Orthorhombic Hf2AlB2 from first principles

This crystal was modelled from Mn2AlB2 (Cmmm) by replacing Mn by Hf.

Method
Structure relaxed by PBEsol in the program GPAW. Relaxed separately: the machine-learned potential SevenNet-l3i5.

Computing times, on virtual CPUs of a shared Intel Xeon server
Method | k-points | One run
PBEsol (GPAW) | 14×13×13 | 3.1 min on 4 CPUs
r2SCAN (VASP) | 14×13×13 | not given
SevenNet-l3i5 | n/a | under 1 s on 1 CPU
One run is the wall time to compute the 5-atom cell from scratch, at fixed geometry with those k-points, plus any analysis of its bands, orbitals and charges, which differs between methods.

The density of states is a broadened average over interpolated bands, and can be 20% or more from the value at the Fermi level itself.

Structure
data_Hf2AlB2
_symmetry_space_group_name_H-M 'Cmmm'
_symmetry_Int_Tables_number 65
_cell_length_a 3.152
_cell_length_b 11.738
_cell_length_c 3.518
_cell_angle_alpha 90
_cell_angle_beta 90
_cell_angle_gamma 90
loop_
_atom_site_label
_atom_site_fract_x
_atom_site_fract_y
_atom_site_fract_z
B1 0 0.212 0
Al1 0 0 0
Hf1 0 0.3595 0.5

Stability
At 0 K, SevenNet-l3i5 finds no imaginary vibration in a supercell of 20 atoms.

Properties
Property | PBEsol | SevenNet-l3i5
Formation energy (eV/atom) | −0.741 | −0.765
Volume per atom (Å³) | 13.02 | 13.31
Bulk modulus (GPa) | n/a | 190
Density of states at E_F (states/eV per atom) | 0.27 | n/a

It has no band gap in PBEsol, and the states at the Fermi level are mainly Hf d.